Relaxed structures: Cd4ZnTe5

Films of Cd4ZnTe5 with (100) faces were cut to different thicknesses. Each has the bulk's composition, and bare surfaces. Indices refer to the conventional cell of the ordered crystal (Imm2). On the cubic axes of the simpler crystal in which Zn and Cd aren't told apart, (100) is of the type {110}. The in-plane lattice was held at the bulk's, and all atoms relaxed.

The (100) surface of Cd4ZnTe5 (Imm2), 4.6 Å film, relaxed in PBE (GPAW):
20
Lattice="6.5118 0 0 0 23.0261 0 0 0 15.3054" pbc="T T F"
Te 1.903 6.861 6.186
Te 1.699 11.513 6.239
Te 1.903 16.165 6.186
Te 1.914 2.17 6.352
Te 1.914 20.856 6.352
Cd 2.999 9.229 7.228
Cd 2.999 13.797 7.228
Cd 3.043 4.557 7.327
Cd 3.043 18.47 7.327
Zn 3.002 0 7.368
Zn 6.258 11.513 7.938
Cd 6.299 6.956 7.978
Cd 6.299 16.07 7.978
Cd 6.255 2.284 8.078
Cd 6.255 20.742 8.078
Te 5.17 9.343 8.954
Te 5.17 13.683 8.954
Te 4.955 0 9.067
Te 5.158 4.652 9.119
Te 5.158 18.374 9.119

The (100) surface of Cd4ZnTe5 (Imm2), 6.9 Å film, relaxed in PBE (GPAW):
30
Lattice="6.5118 0 0 0 23.0261 0 0 0 17.6108" pbc="T T F"
Te 1.683 2.151 6.321
Te 1.658 6.875 6.279
Te 1.658 16.151 6.279
Te 1.683 20.875 6.321
Te 1.502 11.513 6.441
Cd 3.004 4.526 6.967
Cd 2.998 9.215 7
Cd 2.998 13.811 7
Cd 3.004 18.5 6.967
Zn 2.96 0 7.063
Te 4.929 0 8.805
Cd 0.269 2.234 8.805
Te 5.133 4.597 8.805
Cd 0.323 6.936 8.805
Te 5.161 9.302 8.805
Zn 0.26 11.513 8.805
Te 5.161 13.724 8.805
Cd 0.323 16.09 8.805
Te 5.133 18.43 8.805
Cd 0.269 20.792 8.805
Zn 2.96 0 10.548
Cd 3.004 4.526 10.644
Cd 2.998 9.215 10.611
Cd 2.998 13.811 10.611
Cd 3.004 18.5 10.644
Te 1.502 11.513 11.17
Te 1.683 2.151 11.29
Te 1.658 6.875 11.332
Te 1.658 16.151 11.332
Te 1.683 20.875 11.29

The (100) surface of Cd4ZnTe5 (Imm2), 9.2 Å film, relaxed in PBE (GPAW):
40
Lattice="6.5118 0 0 0 23.0261 0 0 0 19.9163" pbc="T T F"
Te 1.68 6.866 6.195
Te 1.68 16.16 6.195
Te 1.716 2.138 6.32
Te 1.716 20.888 6.32
Te 1.476 11.513 6.378
Cd 2.945 4.534 7.092
Cd 2.916 9.216 7.077
Cd 2.916 13.81 7.077
Cd 2.945 18.492 7.092
Zn 2.933 0 7.213
Cd 0.178 6.944 8.582
Zn 0.117 11.513 8.64
Cd 0.178 16.082 8.582
Cd 0.151 2.238 8.669
Cd 0.151 20.789 8.669
Te 5.061 4.604 8.918
Te 5.075 9.31 8.854
Te 5.075 13.716 8.854
Te 5.061 18.422 8.918
Te 4.868 0 8.98
Te 1.612 11.513 10.936
Te 1.806 6.909 10.998
Te 1.806 16.117 10.998
Te 1.819 2.203 11.062
Te 1.819 20.823 11.062
Cd 3.407 9.275 11.247
Cd 3.407 13.751 11.247
Zn 3.373 0 11.276
Cd 3.434 4.569 11.334
Cd 3.434 18.457 11.334
Zn 6.189 11.513 12.704
Cd 6.171 2.297 12.839
Cd 6.201 6.979 12.824
Cd 6.201 16.047 12.824
Cd 6.171 20.729 12.839
Te 4.732 0 13.538
Te 4.972 9.375 13.597
Te 4.972 13.651 13.597
Te 4.935 4.647 13.721
Te 4.935 18.379 13.721
